Crystal record: Be4Hg3S6Se (R3m)

Be4Hg3S6Se was built from Cd4Zn3S6Se (R3m; itself made from CdS by substitution) by replacing Zn by Hg, then replacing Cd by Be.

How was it computed?
The geometry is from r2SCAN (VASP, 450 eV cutoff) under symmetry constraints. Single-point runs followed with the hybrid HSE06 (VASP). Values from PBEsol (VASP) follow a separate relaxation.

Computing times, on virtual CPUs of a shared Intel Xeon server
Method | k-points | One run
r2SCAN (VASP) | 8×8×8 | 5.2 min on 8 CPUs
PBEsol (VASP) | 8×8×8 | 5.6 min on 2 CPUs
SCAN (VASP) | 8×8×8 | 22 min on 4 CPUs
TASK (VASP) | 8×8×8 | 5.2 min on 4 CPUs
HSE06 (VASP) | 4×4×4 | 12 min on 16 CPUs
One run is the wall time to compute the 14-atom cell from scratch, at fixed geometry with those k-points, plus any analysis of its bands, orbitals and charges, which differs between methods.

Spin-orbit coupling is left out of the properties listed below, though the crystal holds Hg. The formation energy's elemental references include the S8 molecule.

Where are the atoms?
The crystal is trigonal (R3m). Its primitive cell in extended XYZ format, in Å:
14
Lattice="-1.8698 3.2387 0 1.8698 3.2387 0 -1.8698 -1.0796 -22.3804" pbc="T T T"
S -1.87 3.239 -2.608
S 0 2.159 -5.342
S 0 4.318 -8.046
S 0 2.159 -14.709
S -1.87 1.08 -18.473
S -1.87 3.239 -22.28
Hg -1.87 3.239 -9.362
Hg -1.87 1.08 -16.026
Hg -1.87 3.239 -19.806
Se -1.87 3.239 -11.937
Be -1.87 3.239 -0.539
Be 0 2.159 -3.28
Be 0 4.318 -6.002
Be 0 2.159 -12.658

What does the calculation predict?
Property | r2SCAN | HSE06 | PBEsol
Band gap (eV) | 0.63 | 1.26 | 0.33
Formation energy (eV/atom) | −0.623 | n/a | −0.543
Volume per atom (Å³) | 19.36 | n/a | 18.95
Harmonic-mean electron mass (m_e) | 0.226 | n/a | 0.148

In r2SCAN the gap is direct; the valence edge is mainly S p; the conduction edge is mainly Hg s, S p and S s.

What is known of its stability?
At 0 K, the machine-learned potential PET-OMat-S finds a vibration that is very soft or unstable.